Trigonal SiBi4Te7 from first principles

The starting structure is a calculated one from the Alexandria database (agm002188356).

r2SCAN+rVV10: meta-GGA DFT (our DFT code), gave the structure
rVV10: plane-wave DFT (our DFT code), relaxed for itself

Computing times, on virtual CPUs of a shared AMD EPYC server
Method | k-points | One run
r2SCAN+rVV10 (our DFT code) | 7×7×1 | 27 s on 2 CPUs
r2SCAN+rVV10 (VASP) | 7×7×1 | not given
rVV10 (our DFT code) | 7×7×1 | 30 s on 1 CPU
r2SCAN (GPAW) | 7×7×1 | not given
TASK (VASP) | 7×7×1 | not given
HSE06 (VASP) | 3×3×1 | not given
One run is the wall time to compute the 12-atom cell from scratch, at fixed geometry with those k-points, plus any analysis of its bands, orbitals and charges, which differs between methods. Semilocal runs correct the energies, forces and stresses of HSE06 (VASP) for a coarse k-mesh, and a single run's time leaves them out.

Property | r2SCAN+rVV10 | rVV10
Formation energy (eV/atom) | −0.170 | −0.141
Bulk modulus (GPa) | n/a | 35
Shear modulus (GPa) | n/a | 22

The tight-binding model GFN1-xTB disagrees on the bulk modulus, giving 65 GPa.

At 0 K, rVV10 finds it unstable, with imaginary vibration at the zone centre (down to 46i cm⁻¹).

data_SiBi4Te7
_symmetry_space_group_name_H-M 'P-3m1'
_symmetry_Int_Tables_number 164
_cell_length_a 4.334
_cell_length_b 4.334
_cell_length_c 24.413
_cell_angle_alpha 90
_cell_angle_beta 90
_cell_angle_gamma 120
loop_
_atom_site_label
_atom_site_fract_x
_atom_site_fract_y
_atom_site_fract_z
Si1 0 0 0
Te1 0 0 0.5
Te2 0 0 0.2219
Te3 0.3333 0.6667 0.344
Te4 0.3333 0.6667 0.0642
Bi1 0.6667 0.3333 0.1503
Bi2 0.6667 0.3333 0.4154

Si has 6 Te at 2.95 Å; Bi has 6 Te at 3.05 to 3.27 Å.